Relaxed structures: Sr2GaTaO6

In Sr2GaTaO6, a fraction x of the Sr atoms was replaced by Ca. Every composition used one cell of 10 atoms with 2 of these sites, and the atoms and the lattice relaxed.

SrCaGaTaO6 (I-4), unstable to distortion according to a learned potential, relaxed in LDA (GPAW):
{"group": "I-4", "cell": {"a": 5.427, "c": 7.864}, "sites": [["Ca", "2c", 0, 0.5, 0.25], ["Ga", "2a", 0, 0, 0], ["O", "4e", 0, 0, 0.2509], ["O", "8g", 0.1936, 0.3042, 0.4894], ["Sr", "2d", 0, 0.5, 0.75], ["Ta", "2b", 0, 0, 0.5]]}

Ca2GaTaO6 (I4/m), unstable to distortion according to a learned potential, relaxed in LDA (GPAW):
{"group": "I4/m", "cell": {"a": 5.37, "c": 7.8}, "sites": [["Ca", "4d", 0, 0.5, 0.25], ["Ga", "2a", 0, 0, 0], ["O", "4e", 0, 0, 0.2501], ["O", "8h", 0.1828, 0.3151, 0.5], ["Ta", "2b", 0, 0, 0.5]]}
